LaBiScAlO6 (P4/n)

LaBiScAlO6 was derived from La2ScAlO6 (I4/m; itself made from LaAlO3 by substitution) by replacing 50% of the La by Bi in an ordered pattern, then rearranging the Bi and La atoms into a pattern of space group P4/n.

Method
The geometry is from PBEsol (VASP, 520 eV cutoff) under symmetry constraints. Values from the machine-learned potential MACE-MPA-0 follow a separate relaxation.

Computing times, on virtual CPUs of a shared server
Method | k-points | One run
PBEsol (VASP) | 4×4×3 | 3.6 min on 2 CPUs
r2SCAN (VASP) | 4×4×3 | 6.1 min on 2 CPUs
MACE-MPA-0 | n/a | 1.1 s on 1 CPU
One run is the wall time to compute the 20-atom cell from scratch, at fixed geometry with those k-points, plus any analysis of its bands, orbitals and charges, which differs between methods.

A machine-learned potential finds that this structure, once disturbed, distorts and gains at least 36 meV per atom. Spin-orbit coupling is left out of the properties listed below, though the crystal holds Bi.

Structure
The crystal is tetragonal (P4/n). Its primitive cell in POSCAR format:
LaBiScAlO6
1.0
0 5.4842 0
5.4842 0 0
0 0 -7.841
O Al Sc Bi La
12 2 2 2 2
Direct
0.2015 0.6803 0.004
0.7015 0.1803 0.5029
0.2985 0.8197 0.5029
0.7985 0.3197 0.004
0.1803 0.2985 0.5029
0.6803 0.7985 0.004
0.3197 0.2015 0.004
0.8197 0.7015 0.5029
0 0 0.2622
0.5 0.5 0.7657
0 0 0.7411
0.5 0.5 0.2446
0 0 0.503
0.5 0.5 0.0038
0.5 0.5 0.507
0 0 0.9998
0.5 0 0.7534
0 0.5 0.7534
0 0.5 0.2534
0.5 0 0.2534

Stability
At 0 K, MACE-MPA-0 finds it unstable, with imaginary vibration at the zone centre (down to 159i cm⁻¹). In PBEsol another ordering, of space group I-4, lies 4 meV/atom lower.

Properties
Property | PBEsol | MACE-MPA-0
Band gap (eV) | 2.56 | n/a
Formation energy (eV/atom) | −2.894 | −2.919
Volume per atom (Å³) | 11.79 | 12.25
Harmonic-mean electron mass (m_e) | 0.759 | n/a

In PBEsol the valence edge is mainly O p; the conduction edge is mainly Bi p and O p.